VHfCN (I41md)

This crystal was derived from VNbCN (I41md; itself made from NbN by substitution) by replacing Nb by Hf.

Method
r2SCAN: meta-GGA DFT (our DFT code), gave the structure
HSE06: hybrid DFT (our DFT code), at the r2SCAN geometry
PBEsol: plane-wave DFT (our DFT code), relaxed for itself
SevenNet-l3i5: machine-learned potential, relaxed for itself

Computing times, on virtual CPUs of a shared AMD EPYC server
Method | k-points | One run
r2SCAN (our DFT code) | 13×13×13 | 3.1 min on 1 CPU
r2SCAN (GPAW) | 13×13×13 | not given
PBEsol (our DFT code) | 13×13×13 | 1.7 min on 1 CPU
mBEEF (VASP) | 13×13×13 | not given
rSCAN (VASP) | 13×13×13 | not given
HSE06 (our DFT code) | 11×11×11 | 86 s on 16 CPUs
SevenNet-l3i5 | n/a | under 1 s on 1 CPU
PBEsol+DMFT (w2dynamics) | 12×12×12 | not given
One run is the wall time to compute the 8-atom cell from scratch, at fixed geometry with those k-points, plus any analysis of its bands, orbitals and charges, which differs between methods. DMFT's k-points and times are for primitive cells, which can have fewer atoms, and one run covers its bands and all the iterations of its loop.

The formation energy's elemental references include diamond-cubic C. HSE06 tends to make a metal's bands too wide and its moments too large, so a GGA is often nearer to measurement. The density of states is a broadened average over interpolated bands, and can be 20% or more from the value at the Fermi level itself.

Properties
Property | Method and value
Formation energy (eV/atom) | r2SCAN gives −1.113, PBEsol gives −1.050, SevenNet-l3i5 gives −0.975
Volume per atom (Å³) | r2SCAN gives 10.57, PBEsol gives 10.35, SevenNet-l3i5 gives 10.67
Bulk modulus (GPa) | PBEsol gives 273
Density of states at E_F (states/eV per atom) | r2SCAN gives 0.52, HSE06 gives 0.40, PBEsol gives 0.55
Shear modulus (GPa) | PBEsol gives 171
Debye temperature from elasticity (K) | PBEsol gives 619

It has no band gap in r2SCAN, and the states at the Fermi level are mainly V d. It has none in HSE06 either. Dynamical mean-field theory (PBEsol+DMFT in w2dynamics; U = 5.8 eV and J = 0.64 eV on V d; a static U of 6 eV on N p) describes the paramagnet at 600 K. Such results depend on U and J, and some true Mott insulators stay metals. The paramagnet is a Fermi liquid. It has a mass enhancement of 1.5 and no large unscreened d moment.

Stability
At 0 K, PBEsol finds no imaginary vibration at the zone centre, though SevenNet-l3i5 finds it unstable, with imaginary vibration at the zone centre (down to 123i cm⁻¹).

Structure
data_VHfCN
_symmetry_space_group_name_H-M 'I41md'
_symmetry_Int_Tables_number 109
_cell_length_a 4.391
_cell_length_b 4.391
_cell_length_c 8.773
_cell_angle_alpha 90
_cell_angle_beta 90
_cell_angle_gamma 90
loop_
_atom_site_label
_atom_site_fract_x
_atom_site_fract_y
_atom_site_fract_z
C1 0 0 0.757
N1 0 0 0.2494
V1 0 0 0.9897
Hf1 0 0 0.5039